Relaxed structures: LaCoGe3

In LaCoGe3, every La atom was replaced by Gd or Lu. Each began in the structure of LaCoGe3, and the atoms and the lattice relaxed within its symmetry.

LaCoGe3 (I4mm), relaxed in PBEsol (our DFT code):
{"group": "I4mm", "cell": {"a": 4.303, "c": 9.777}, "sites": [["Co", "2a", 0, 0, 0.6677], ["Ge", "2a", 0, 0, 0.4348], ["Ge", "4b", 0, 0.5, 0.2608], ["La", "2a", 0, 0, 0.0034]]}

LaCoGe3 (I4mm), relaxed in MS-B86bl (VASP):
{"group": "I4mm", "cell": {"a": 4.324, "c": 9.81}, "sites": [["Co", "2a", 0, 0, 0.6676], ["Ge", "2a", 0, 0, 0.4348], ["Ge", "4b", 0, 0.5, 0.2606], ["La", "2a", 0, 0, 0.0038]]}

LaCoGe3 (I4mm), relaxed in HISS (our DFT code):
{"group": "I4mm", "cell": {"a": 4.306, "c": 9.75}, "sites": [["Co", "2a", 0, 0, 0.6697], ["Ge", "2a", 0, 0, 0.436], ["Ge", "4b", 0, 0.5, 0.2598], ["La", "2a", 0, 0, 0.0021]]}

LaCoGe3 (I4mm), relaxed in HSE06 (our DFT code):
{"group": "I4mm", "cell": {"a": 4.321, "c": 9.81}, "sites": [["Co", "2a", 0, 0, 0.6693], ["Ge", "2a", 0, 0, 0.4364], ["Ge", "4b", 0, 0.5, 0.26], ["La", "2a", 0, 0, 0.0019]]}

GdCoGe3 (I4mm), spin-polarized, relaxed in r2SCAN (VASP):
{"group": "I4mm", "cell": {"a": 4.247, "c": 9.748}, "sites": [["Co", "2a", 0, 0, 0.6675], ["Gd", "2a", 0, 0, 0.0001], ["Ge", "2a", 0, 0, 0.4375], ["Ge", "4b", 0, 0.5, 0.2611]]}

GdCoGe3 (I4mm), spin-polarized, relaxed in HISS (our DFT code):
{"group": "I4mm", "cell": {"a": 4.217, "c": 9.658}, "sites": [["Co", "2a", 0, 0, 0.6692], ["Gd", "2a", 0, 0, 0.9995], ["Ge", "2a", 0, 0, 0.4384], ["Ge", "4b", 0, 0.5, 0.2602]]}

GdCoGe3 (I4mm), spin-polarized, relaxed in HSE06 (our DFT code):
{"group": "I4mm", "cell": {"a": 4.238, "c": 9.724}, "sites": [["Co", "2a", 0, 0, 0.6688], ["Gd", "2a", 0, 0, 0.9995], ["Ge", "2a", 0, 0, 0.4386], ["Ge", "4b", 0, 0.5, 0.2602]]}

LuCoGe3 (I4mm), relaxed in LDA (GPAW):
{"group": "I4mm", "cell": {"a": 4.139, "c": 9.562}, "sites": [["Co", "2a", 0, 0, 0.6667], ["Ge", "2a", 0, 0, 0.4381], ["Ge", "4b", 0, 0.5, 0.2615], ["Lu", "2a", 0, 0, 0.9996]]}

LuCoGe3 (I4mm), relaxed in r2SCAN (VASP):
{"group": "I4mm", "cell": {"a": 4.197, "c": 9.699}, "sites": [["Co", "2a", 0, 0, 0.667], ["Ge", "2a", 0, 0, 0.4386], ["Ge", "4b", 0, 0.5, 0.2618], ["Lu", "2a", 0, 0, 0.9982]]}

LuCoGe3 (I4mm), relaxed in MS-B86bl (VASP):
{"group": "I4mm", "cell": {"a": 4.191, "c": 9.645}, "sites": [["Co", "2a", 0, 0, 0.6664], ["Ge", "2a", 0, 0, 0.4375], ["Ge", "4b", 0, 0.5, 0.2608], ["Lu", "2a", 0, 0, 0.0018]]}

LuCoGe3 (I4mm), relaxed in HISS (our DFT code):
{"group": "I4mm", "cell": {"a": 4.166, "c": 9.615}, "sites": [["Co", "2a", 0, 0, 0.6684], ["Ge", "2a", 0, 0, 0.4393], ["Ge", "4b", 0, 0.5, 0.2608], ["Lu", "2a", 0, 0, 0.998]]}

LuCoGe3 (I4mm), relaxed in HSE06 (our DFT code):
{"group": "I4mm", "cell": {"a": 4.19, "c": 9.681}, "sites": [["Co", "2a", 0, 0, 0.668], ["Ge", "2a", 0, 0, 0.4393], ["Ge", "4b", 0, 0.5, 0.2609], ["Lu", "2a", 0, 0, 0.9984]]}

GdCoGe3 (I4mm), held on the lattice of LaCoGe3, spin-polarized, relaxed in PBEsol (our DFT code):
{"group": "I4mm", "cell": {"a": 4.303, "c": 9.777}, "sites": [["Co", "2a", 0, 0, 0.669], ["Gd", "2a", 0, 0, 0.9993], ["Ge", "2a", 0, 0, 0.4381], ["Ge", "4b", 0, 0.5, 0.2605]]}

GdCoGe3 (I4mm), held on the lattice of LaCoGe3, spin-polarized, relaxed in r2SCAN (VASP):
{"group": "I4mm", "cell": {"a": 4.339, "c": 9.84}, "sites": [["Co", "2a", 0, 0, 0.6696], ["Gd", "2a", 0, 0, 0.9975], ["Ge", "2a", 0, 0, 0.4389], ["Ge", "4b", 0, 0.5, 0.2607]]}

GdCoGe3 (I4mm), held on the lattice of LaCoGe3, spin-polarized, relaxed in HISS (our DFT code):
{"group": "I4mm", "cell": {"a": 4.305, "c": 9.75}, "sites": [["Co", "2a", 0, 0, 0.6714], ["Gd", "2a", 0, 0, 0.9968], ["Ge", "2a", 0, 0, 0.4398], ["Ge", "4b", 0, 0.5, 0.2597]]}

GdCoGe3 (I4mm), held on the lattice of LaCoGe3, spin-polarized, relaxed in HSE06 (our DFT code):
{"group": "I4mm", "cell": {"a": 4.321, "c": 9.81}, "sites": [["Co", "2a", 0, 0, 0.6708], ["Gd", "2a", 0, 0, 0.9972], ["Ge", "2a", 0, 0, 0.4398], ["Ge", "4b", 0, 0.5, 0.2598]]}
